Relaxed structures: VNb2TaO8

In VNb2TaO8, every O atom was replaced by S or Se. Each began in the structure of VNb2TaO8, and the atoms and the lattice relaxed within its symmetry.

VNb2TaO8 (Cmmm), spin-polarized, relaxed in PBE (VASP):
{"group": "Cmmm", "cell": {"a": 6.775, "b": 6.844, "c": 6.026}, "sites": [["Nb", "4k", 0, 0, 0.2358], ["O", "4i", 0, 0.2094, 0], ["O", "4j", 0, 0.2041, 0.5], ["O", "8o", 0.2017, 0.5, 0.2567], ["Ta", "2c", 0, 0.5, 0.5], ["V", "2b", 0, 0.5, 0]]}
